BaCoV3O8 (R-3m)

The starting structure is that of CaCo4O8 (R-3m), with the Co on one of its sites replaced by V, and Ca replaced by Ba.

VASP relaxed the atoms and the lattice in PBE+U, with PBE PAW potentials (O, V_pv, Co, Ba_sv_GW), a 520 eV cutoff, Gaussian smearing of 0.05 eV, U = 3.25 eV on V d, U = 3.32 eV on Co d and 5×5×5 k-points along the computed cell's own vectors. r2SCAN was run once at that geometry, with no U, from the same starting spins. The spins are collinear and spin–orbit coupling is left out, so no moment has an orbital part. An atom's moment is the part within a sphere round it, so the atoms' moments needn't add up to the cell's. In a test, such moments on V to Ni lay typically 0.2 to 0.4 μB from measured ordered moments. In a test, a search of spin orders like the one below ended with antiparallel spins for three in four known antiferromagnets, and with parallel ones for seven in eight ferromagnets.

Computing times, on virtual CPUs of a shared Intel Xeon server
Method | k-points | Work | Runs | Total CPU time
PBE+U (VASP) | 5×5×5 | 1 cell of 13 atoms, relaxed | 40 | 30 h
r2SCAN (VASP) | 5×5×5 | 1 cell of 13 atoms, fixed geometry | 1 | 75 min
A total includes any relaxation, mostly from another method's geometry, and further runs for band edges, spin states, other properties or references, whose cells and meshes can differ.

A machine-learned potential finds that the relaxed structure, once disturbed, distorts and gains about 6 meV per atom or more. The PBE+U formation energy is against the pure elements, each relaxed by the same method but with no U on V or Co. It includes the fitted corrections of Wang et al. (2021) that the Materials Project uses: −0.687 eV for each O, −1.700 eV for each V and −1.638 eV for each Co. In a test on known compounds, such values lay typically 0.05 eV per atom from measured enthalpies, and over 0.18 in one case of ten. It doesn't show whether the crystal is stable against other compounds.

Property | Method and value
Net spin moment of the 13-atom cell | PBE+U gives 6.00 μB, r2SCAN gives 5.99 μB
Formation energy | PBE+U gives −2.430 eV/atom
Volume | PBE+U gives 15.17 Å³ per atom

In PBE+U the state given has parallel spins, and a gap at the computed k-points. Its spins started with sizes of 3 μB on V and 4 μB on Co. The crystal was first relaxed from a start with parallel spins, and two other patterns of signs were then tried at that geometry. The first state is the one given. The nearest other had antiparallel spins that cancel, and lay within 1 meV per atom of Co or V of it, above or below. So small a difference leaves the true order open. The same was done from low starting moments on Co, which ended 46 meV per atom higher, with up to 0.1 μB on Co. The relaxation kept the symmetry of the atoms and their starting spins. Any distortions of under 0.02 Å were then averaged out.

The crystal is trigonal, R-3m (No. 166, hexagonal axes), with a = 5.936 Å, c = 19.392 Å. These and the sites are of the conventional cell, and the computed one has 13 atoms.

Element | Site | Position | Spin moment in PBE+U (μB) | Spin moment in r2SCAN (μB)
O | 18h | 0.1781, 0.3563, 0.0541 | 0.01 | 0.02
O | 6c | 0, 0, 0.2803 | −0.01 | −0.01
V | 9e | 0, 1/2, 0 | 1.04 | 1.03
Co | 3a | 0, 0, 0 | 2.68 | 2.62
Ba | 3b | 0, 0, 1/2 | 0.01 | 0.01